Relaxed structures: Hf2Zr5N7

The Zr and Hf atoms of Hf2Zr5N7 were arranged in different patterns on the sites that they share. All patterns used one cell of 14 atoms with 7 of these sites, and the atoms and the lattice relaxed.

Hf2Zr5N7 (C2/m), C2/m order with 38% unlike pairs, relaxed in r2SCAN (VASP):
{"group": "C2/m", "cell": {"a": 10.74, "b": 3.225, "c": 9.676, "beta": 95.78}, "sites": [["Hf", "4i", 0.2147, 0, 0.3565], ["N", "2a", 0, 0, 0], ["N", "4i", 0.0779, 0.5, 0.288], ["N", "4i", 0.149, 0, 0.5701], ["N", "4i", 0.2149, 0.5, 0.8532], ["Zr", "2d", 0, 0.5, 0.5], ["Zr", "4i", 0.0693, 0, 0.7847], ["Zr", "4i", 0.1424, 0.5, 0.07]]}

Hf2Zr5N7 (C2/m), C2/m order with 38% unlike pairs, relaxed in PBEsol (VASP):
{"group": "C2/m", "cell": {"a": 10.657, "b": 3.206, "c": 9.615, "beta": 95.78}, "sites": [["Hf", "4i", 0.2147, 0, 0.3567], ["N", "2a", 0, 0, 0], ["N", "4i", 0.0767, 0.5, 0.2876], ["N", "4i", 0.1478, 0, 0.5703], ["N", "4i", 0.2146, 0.5, 0.8538], ["Zr", "2d", 0, 0.5, 0.5], ["Zr", "4i", 0.0697, 0, 0.785], ["Zr", "4i", 0.1427, 0.5, 0.0703]]}

Hf2Zr5N7 (C2/m), C2/m order with 38% unlike pairs, relaxed in PBE (SIESTA):
{"group": "C2/m", "cell": {"a": 10.788, "b": 3.246, "c": 9.735, "beta": 95.8}, "sites": [["Hf", "4i", 0.2146, 0, 0.3563], ["N", "2a", 0, 0, 0], ["N", "4i", 0.0763, 0.5, 0.2874], ["N", "4i", 0.1475, 0, 0.5704], ["N", "4i", 0.2146, 0.5, 0.8541], ["Zr", "2d", 0, 0.5, 0.5], ["Zr", "4i", 0.0697, 0, 0.7853], ["Zr", "4i", 0.1426, 0.5, 0.0701]]}

Hf2Zr5N7 (C2/m), C2/m order with 48% unlike pairs, relaxed in r2SCAN (VASP):
{"group": "C2/m", "cell": {"a": 10.728, "b": 3.225, "c": 9.684, "beta": 95.66}, "sites": [["Hf", "4i", 0.0719, 0, 0.2863], ["N", "2c", 0, 0, 0.5], ["N", "4i", 0.0658, 0.5, 0.783], ["N", "4i", 0.1414, 0, 0.0758], ["N", "4i", 0.2089, 0.5, 0.3544], ["Zr", "2b", 0, 0.5, 0], ["Zr", "4i", 0.1445, 0.5, 0.5724], ["Zr", "4i", 0.2134, 0, 0.8579]]}

Hf2Zr5N7 (C2/m), C2/m order with 48% unlike pairs, relaxed in PBEsol (VASP):
{"group": "C2/m", "cell": {"a": 10.65, "b": 3.206, "c": 9.619, "beta": 95.71}, "sites": [["Hf", "4i", 0.0717, 0, 0.2862], ["N", "2c", 0, 0, 0.5], ["N", "4i", 0.0668, 0.5, 0.7835], ["N", "4i", 0.1419, 0, 0.075], ["N", "4i", 0.21, 0.5, 0.3549], ["Zr", "2b", 0, 0.5, 0], ["Zr", "4i", 0.1441, 0.5, 0.5722], ["Zr", "4i", 0.2134, 0, 0.8576]]}

Hf2Zr5N7 (C2/m), C2/m order with 48% unlike pairs, relaxed in PBE (SIESTA):
{"group": "C2/m", "cell": {"a": 10.782, "b": 3.246, "c": 9.74, "beta": 95.73}, "sites": [["Hf", "4i", 0.0718, 0, 0.286], ["N", "2c", 0, 0, 0.5], ["N", "4i", 0.0671, 0.5, 0.7836], ["N", "4i", 0.142, 0, 0.0747], ["N", "4i", 0.2102, 0.5, 0.355], ["Zr", "2b", 0, 0.5, 0], ["Zr", "4i", 0.1441, 0.5, 0.5722], ["Zr", "4i", 0.2134, 0, 0.8578]]}

Hf2Zr5N7 (C2/m), C2/m order with 33% unlike pairs, relaxed in r2SCAN (VASP):
{"group": "C2/m", "cell": {"a": 10.706, "b": 3.228, "c": 9.69, "beta": 95.66}, "sites": [["Hf", "4i", 0.1417, 0.5, 0.5715], ["N", "2c", 0, 0, 0.5], ["N", "4i", 0.0716, 0.5, 0.7817], ["N", "4i", 0.1435, 0, 0.071], ["N", "4i", 0.2194, 0.5, 0.3636], ["Zr", "2b", 0, 0.5, 0], ["Zr", "4i", 0.0732, 0, 0.2847], ["Zr", "4i", 0.2138, 0, 0.8574]]}

Hf2Zr5N7 (C2/m), C2/m order with 33% unlike pairs, relaxed in PBEsol (VASP):
{"group": "C2/m", "cell": {"a": 10.637, "b": 3.208, "c": 9.623, "beta": 95.72}, "sites": [["Hf", "4i", 0.1418, 0.5, 0.5714], ["N", "2c", 0, 0, 0.5], ["N", "4i", 0.0714, 0.5, 0.7825], ["N", "4i", 0.1434, 0, 0.0711], ["N", "4i", 0.2185, 0.5, 0.3625], ["Zr", "2b", 0, 0.5, 0], ["Zr", "4i", 0.073, 0, 0.2851], ["Zr", "4i", 0.2138, 0, 0.8573]]}

Hf2Zr5N7 (C2/m), C2/m order with 33% unlike pairs, relaxed in PBE (SIESTA):
{"group": "C2/m", "cell": {"a": 10.769, "b": 3.249, "c": 9.742, "beta": 95.71}, "sites": [["Hf", "4i", 0.1419, 0.5, 0.5718], ["N", "2c", 0, 0, 0.5], ["N", "4i", 0.0715, 0.5, 0.7828], ["N", "4i", 0.1433, 0, 0.071], ["N", "4i", 0.2183, 0.5, 0.3621], ["Zr", "2b", 0, 0.5, 0], ["Zr", "4i", 0.0729, 0, 0.2846], ["Zr", "4i", 0.2139, 0, 0.8577]]}
